Relaxed structures: In5As2Sb3

Films of In5As2Sb3 were cut with (100) or (110) faces. Each has the bulk's composition, and bare surfaces. Indices refer to the conventional cell of the ordered crystal (C2/m). On the cubic axes of the simpler crystal in which As and Sb aren't told apart, (100) is of the type {211} and (110) is of the type {321}. The in-plane lattice was held at the bulk's, and all atoms relaxed.

The (100) surface of In5As2Sb3 (C2/m), 11.9 Å film, relaxed in PBEsol (doubtful: the cells may differ in a second way, such as a distortion that only some of them made, so their differences needn't come from the stated change):
20
Lattice="10.4236 0 0 0 4.1028 0 0 0 23.9102" pbc="T T F"
Sb 5.36 2.051 6.233
In 10.386 2.051 6.815
In 6.46 0 7.915
As 1.554 0 8.006
In 3.386 2.051 8.223
Sb 8.371 2.051 9.041
As 4.554 0 10.103
In 1.087 0 10.592
In 6.189 2.051 11.004
Sb 8.732 0 11.352
Sb 1.853 2.051 12.558
In 4.396 0 12.907
In 9.498 2.051 13.318
As 6.032 2.051 13.807
Sb 2.214 0 14.87
In 7.199 0 15.687
As 9.032 2.051 15.904
In 4.125 2.051 15.995
In 0.2 0 17.095
Sb 5.226 0 17.677

The (110) surface of In5As2Sb3 (C2/m), 7.8 Å film, relaxed in PBEsol (doubtful: the cells may differ in a second way, such as a distortion that only some of them made, so their differences needn't come from the stated change):
20
Lattice="7.223 0.0008 0 -2.1316 9.0948 0 0 0 20.0288" pbc="T T F"
As 0.511 0.429 6.379
In 3.779 6.063 7.128
Sb 4.491 3.086 7.449
Sb 0.836 5.116 7.566
In -0.33 7.676 7.676
In 1.942 1.904 8.076
In 5.951 0.647 8.409
As 1.255 9.056 9.645
In 2.058 6.46 9.93
Sb 4.825 7.294 9.889
Sb 3.991 3.76 10.139
In -0.465 4.593 10.099
As 0.338 1.997 10.384
In 4.997 1.313 11.62
In 1.783 0.055 11.953
In 1.924 3.378 12.352
Sb 0.757 5.938 12.463
Sb 4.325 7.968 12.58
In 5.037 4.991 12.9
As 3.214 1.529 13.65
